Relaxed structures: Ge2Bi2Se5

In a sheet of Ge2Bi2Se5, every Se atom was replaced by S or Te. Each began in the structure of Ge2Bi2Se5, and the atoms and the in-plane lattice relaxed within its symmetry.

A sheet of Ge2Bi2Se5, relaxed in revTPSS (VASP):
9
Lattice="4.0572 0 0 -2.0286 3.5136 0 0 0 26.5731" pbc="T T F"
Se 0 2.342 6.521
Bi 0 0 8.126
Se 2.029 1.171 10.124
Ge 0 2.342 11.692
Se 0 0 13.287
Ge 2.029 1.171 14.881
Se 0 2.342 16.449
Bi 0 0 18.447
Se 2.029 1.171 20.052

A sheet of Ge2Bi2S5, unstable to distortion according to a learned potential, relaxed in HSE06 (VASP):
9
Lattice="3.9297 0 0 -1.9649 3.4032 0 0 0 25.7831" pbc="T T F"
S 0 2.269 6.473
Bi 0 0 7.932
S 1.965 1.134 9.851
Ge 0 2.269 11.359
S 0 0 12.892
Ge 1.965 1.134 14.424
S 0 2.269 15.932
Bi 0 0 17.851
S 1.965 1.134 19.31

A sheet of Ge2Bi2S5, unstable to distortion according to a learned potential, relaxed in revTPSS (VASP):
9
Lattice="3.9289 0 0 -1.9645 3.4026 0 0 0 25.7831" pbc="T T F"
S 0 2.268 6.446
Bi 0 0 7.939
S 1.964 1.134 9.862
Ge 0 2.268 11.366
S 0 0 12.892
Ge 1.964 1.134 14.417
S 0 2.268 15.921
Bi 0 0 17.844
S 1.964 1.134 19.337

A sheet of Ge2Bi2Te5, relaxed in HSE06 (VASP):
9
Lattice="4.2995 0 0 -2.1497 3.7235 0 0 0 27.5142" pbc="T T F"
Te 0 2.482 6.553
Bi 0 0 8.287
Te 2.15 1.241 10.401
Ge 0 2.482 12.061
Te 0 0 13.757
Ge 2.15 1.241 15.453
Te 0 2.482 17.113
Bi 0 0 19.227
Te 2.15 1.241 20.961

A sheet of Ge2Bi2Te5, relaxed in PBEsol (VASP):
9
Lattice="4.2629 0 0 -2.1314 3.6918 0 0 0 27.5142" pbc="T T F"
Te 0 2.461 6.569
Bi 0 0 8.329
Te 2.131 1.231 10.434
Ge 0 2.461 12.077
Te 0 0 13.757
Ge 2.131 1.231 15.437
Te 0 2.461 17.08
Bi 0 0 19.185
Te 2.131 1.231 20.945

A sheet of Ge2Bi2Te5, relaxed in r2SCAN (VASP):
9
Lattice="4.3192 0 0 -2.1596 3.7405 0 0 0 27.5142" pbc="T T F"
Te 0 2.494 6.514
Bi 0 0 8.262
Te 2.16 1.247 10.391
Ge 0 2.494 12.055
Te 0 0 13.757
Ge 2.16 1.247 15.459
Te 0 2.494 17.123
Bi 0 0 19.252
Te 2.16 1.247 21

A sheet of Ge2Bi2Te5, relaxed in revTPSS (VASP):
9
Lattice="4.2844 0 0 -2.1422 3.7104 0 0 0 27.5142" pbc="T T F"
Te 0 2.474 6.528
Bi 0 0 8.294
Te 2.142 1.237 10.413
Ge 0 2.474 12.07
Te 0 0 13.757
Ge 2.142 1.237 15.444
Te 0 2.474 17.101
Bi 0 0 19.22
Te 2.142 1.237 20.986

A sheet of Ge2Bi2S5, held on the lattice of Ge2Bi2Se5, relaxed in HSE06 (VASP):
9
Lattice="4.0673 0 0 -2.0336 3.5223 0 0 0 26.5731" pbc="T T F"
S 0 2.348 7.076
Bi 0 0 8.459
S 2.034 1.174 10.324
Ge 0 2.348 11.795
S 0 0 13.287
Ge 2.034 1.174 14.778
S 0 2.348 16.249
Bi 0 0 18.114
S 2.034 1.174 19.497

A sheet of Ge2Bi2S5, held on the lattice of Ge2Bi2Se5, relaxed in PBEsol (VASP):
9
Lattice="4.032 0 0 -2.016 3.4918 0 0 0 26.5731" pbc="T T F"
S 0 2.328 7.104
Bi 0 0 8.52
S 2.016 1.164 10.376
Ge 0 2.328 11.82
S 0 0 13.287
Ge 2.016 1.164 14.753
S 0 2.328 16.197
Bi 0 0 18.053
S 2.016 1.164 19.469

A sheet of Ge2Bi2S5, held on the lattice of Ge2Bi2Se5, relaxed in r2SCAN (VASP):
9
Lattice="4.0756 0 0 -2.0378 3.5296 0 0 0 26.5731" pbc="T T F"
S 0 2.353 7.062
Bi 0 0 8.46
S 2.038 1.177 10.335
Ge 0 2.353 11.8
S 0 0 13.287
Ge 2.038 1.177 14.773
S 0 2.353 16.238
Bi 0 0 18.113
S 2.038 1.177 19.512

A sheet of Ge2Bi2S5, held on the lattice of Ge2Bi2Se5, relaxed in revTPSS (VASP):
9
Lattice="4.0576 0 0 -2.0288 3.514 0 0 0 26.5731" pbc="T T F"
S 0 2.343 7.063
Bi 0 0 8.483
S 2.029 1.171 10.347
Ge 0 2.343 11.809
S 0 0 13.287
Ge 2.029 1.171 14.764
S 0 2.343 16.226
Bi 0 0 18.09
S 2.029 1.171 19.51
